Relaxed structures: PdNiZn2

In PdNiZn2, every Ni atom was replaced by Fe or Pt. Each began in the structure of PdNiZn2, and the atoms and the lattice relaxed within its symmetry.

PdPtZn2 (P4/mmm), held on the lattice of PdNiZn2, relaxed in PBE (VASP):
{"group": "P4/mmm", "cell": {"a": 3.033, "c": 5.78}, "sites": [["Pd", "1b", 0, 0, 0.5], ["Pt", "1a", 0, 0, 0], ["Zn", "2h", 0.5, 0.5, 0.2528]]}
